Relaxed structures: In4GaAsSb4

In In4GaAsSb4, every Ga atom was replaced by B or Al. Each began in the structure of In4GaAsSb4, and the atoms and the lattice relaxed within its symmetry.

In4GaAsSb4 (R3m), relaxed in PBE (VASP):
{"group": "R3m", "cell": {"a": 4.573, "c": 56.036}, "sites": [["As", "3a", 0, 0, 0.3498], ["Ga", "3a", 0, 0, 0.2001], ["In", "3a", 0, 0, 0.0023], ["In", "3a", 0, 0, 0.3977], ["In", "3a", 0, 0, 0.5993], ["In", "3a", 0, 0, 0.8004], ["Sb", "3a", 0, 0, 0.152], ["Sb", "3a", 0, 0, 0.5481], ["Sb", "3a", 0, 0, 0.7494], ["Sb", "3a", 0, 0, 0.9509]]}

In4GaAsSb4 (R3m), relaxed in vdW-DF-cx (SIESTA):
{"group": "R3m", "cell": {"a": 4.538, "c": 55.632}, "sites": [["As", "3a", 0, 0, 0.3497], ["Ga", "3a", 0, 0, 0.2002], ["In", "3a", 0, 0, 0.0023], ["In", "3a", 0, 0, 0.3977], ["In", "3a", 0, 0, 0.5994], ["In", "3a", 0, 0, 0.8003], ["Sb", "3a", 0, 0, 0.152], ["Sb", "3a", 0, 0, 0.5482], ["Sb", "3a", 0, 0, 0.7493], ["Sb", "3a", 0, 0, 0.951]]}

In4BAsSb4 (R3m), relaxed in vdW-DF-cx (SIESTA):
{"group": "R3m", "cell": {"a": 4.415, "c": 54.826}, "sites": [["As", "3a", 0, 0, 0.6499], ["B", "3a", 0, 0, 0.8011], ["In", "3a", 0, 0, 0.1967], ["In", "3a", 0, 0, 0.4042], ["In", "3a", 0, 0, 0.6015], ["In", "3a", 0, 0, 0.9989], ["Sb", "3a", 0, 0, 0.0506], ["Sb", "3a", 0, 0, 0.248], ["Sb", "3a", 0, 0, 0.456], ["Sb", "3a", 0, 0, 0.843]]}

In4AlAsSb4 (R3m), relaxed in vdW-DF-cx (SIESTA):
{"group": "R3m", "cell": {"a": 4.539, "c": 55.614}, "sites": [["Al", "3a", 0, 0, 0.2003], ["As", "3a", 0, 0, 0.3497], ["In", "3a", 0, 0, 0.0023], ["In", "3a", 0, 0, 0.3977], ["In", "3a", 0, 0, 0.5994], ["In", "3a", 0, 0, 0.8002], ["Sb", "3a", 0, 0, 0.152], ["Sb", "3a", 0, 0, 0.5481], ["Sb", "3a", 0, 0, 0.7493], ["Sb", "3a", 0, 0, 0.951]]}
